Magnetic moments of Nd2Co17B3 (R-3m)

The starting structure is that of Ce2Fe17C3 (R-3m), with Ce replaced by Nd, Fe replaced by Co, and C replaced by B.

VASP relaxed the atoms and the lattice in PBE, with PBE PAW potentials (B, Co, Nd_3), a 520 eV cutoff, Gaussian smearing of 0.1 eV and 4×4×4 k-points along the computed cell's own vectors. The spins are collinear and spin–orbit coupling is left out, so no moment has an orbital part. An atom's moment is the part within a sphere round it, so the atoms' moments needn't add up to the cell's. In a test, such moments on V to Ni lay typically 0.2 to 0.4 μB from measured ordered moments.

Computing times, on virtual CPUs of a shared Intel Xeon server
Method | k-points | Work | Runs | Total CPU time
PBE (VASP) | 4×4×4 | 1 cell of 22 atoms, relaxed | 2 | 42 min
A total includes any relaxation, mostly from another method's geometry, and further runs for band edges, spin states, other properties or references, whose cells and meshes can differ.

The 4f electrons of Nd are frozen in the core, as in Nd³⁺, so no computed moment includes theirs. By Hund's rules the free ion has 3.27 μB, from spin and orbit together, and a crystal's field can lower that. The PBE formation energy is against the pure elements, each relaxed by the same method, and has no fitted corrections. In a test on known compounds, such values lay typically 0.05 eV per atom from measured enthalpies, and over 0.18 in one case of ten. It doesn't show whether the crystal is stable against other compounds.

Net spin moment of the 22-atom cell, without the 4f electrons of Nd: PBE gives 21.59 μB
Formation energy: PBE gives −0.029 eV/atom
Volume: PBE gives 12.17 Å³ per atom

In PBE the state given has parallel spins, and no gap or one of under 0.1 eV. Its spins started with sizes of 2.5 μB on Co. The crystal was relaxed from a start with parallel spins. No other order was tried, so the true one is left open. The relaxation kept the symmetry of the atoms and their starting spins. Any distortions of under 0.02 Å were then averaged out.

The crystal is trigonal, R-3m (No. 166, hexagonal axes), with a = 8.703 Å, c = 12.250 Å. These and the sites are of the conventional cell, and the computed one has 22 atoms.

Element | Site | Position | Spin moment in PBE, without the 4f electrons of Nd (μB)
B | 9e | 0, 1/2, 0 | −0.10
Co | 9d | 0, 1/2, 1/2 | 1.70
Co | 18f | 0, 0.2769, 0 | 1.28
Co | 18h | 0.1596, 0.3192, 0.1784 | 1.12
Co | 6c | 0, 0, 0.0946 | 1.70
Nd | 6c | 0, 0, 0.3473 | −0.15